Relaxed structures: LiCuB2C2

A uniaxial stress strained LiCuB2C2 along [001]. Positive strain is tensile. Indices refer to the conventional cell of the ordered crystal (Imm2). The atoms and the rest of the lattice relaxed, so that the only stress is the imposed one.

LiCuB2C2 (Imm2), -0.8% uniaxial strain along [001], relaxed in PBEsol (VASP):
{"group": "Imm2", "cell": {"a": 2.768, "b": 14.83, "c": 4.695}, "sites": [["B", "2a", 0, 0, 0.4066], ["B", "2b", 0, 0.5, 0.4101], ["B", "4d", 0, 0.242, 0.5548], ["C", "2a", 0, 0, 0.7451], ["C", "2b", 0, 0.5, 0.7438], ["C", "4d", 0, 0.2622, 0.2219], ["Cu", "4d", 0, 0.3874, 0.0517], ["Li", "4d", 0, 0.1332, 0.0188]]}

LiCuB2C2 (Imm2), +0.8% uniaxial strain along [001], relaxed in PBEsol (VASP):
{"group": "Imm2", "cell": {"a": 2.761, "b": 14.743, "c": 4.771}, "sites": [["B", "2a", 0, 0, 0.4074], ["B", "2b", 0, 0.5, 0.4037], ["B", "4d", 0, 0.2575, 0.5554], ["C", "2a", 0, 0, 0.7402], ["C", "2b", 0, 0.5, 0.7414], ["C", "4d", 0, 0.2396, 0.2229], ["Cu", "4d", 0, 0.1132, 0.0547], ["Li", "4d", 0, 0.3686, 0.0208]]}

LiCuB2C2 (Imm2), +1.6% uniaxial strain along [001], relaxed in PBEsol (VASP) (doubtful):
{"group": "Imm2", "cell": {"a": 2.757, "b": 14.708, "c": 4.809}, "sites": [["B", "2a", 0, 0, 0.406], ["B", "2b", 0, 0.5, 0.4021], ["B", "4d", 0, 0.2573, 0.5556], ["C", "2a", 0, 0, 0.7384], ["C", "2b", 0, 0.5, 0.7396], ["C", "4d", 0, 0.2403, 0.2233], ["Cu", "4d", 0, 0.1134, 0.0563], ["Li", "4d", 0, 0.3693, 0.0218]]}

LiCuB2C2 (Imm2), +1.6% uniaxial strain along [001], other dimensions held, relaxed in PBEsol (VASP):
{"group": "Imm2", "cell": {"a": 2.765, "b": 14.784, "c": 4.809}, "sites": [["B", "2a", 0, 0, 0.4049], ["B", "2b", 0, 0.5, 0.4086], ["B", "4d", 0, 0.2426, 0.551], ["C", "2a", 0, 0, 0.7423], ["C", "2b", 0, 0.5, 0.7413], ["C", "4d", 0, 0.2599, 0.2188], ["Cu", "4d", 0, 0.3869, 0.0578], ["Li", "4d", 0, 0.1306, 0.0239]]}
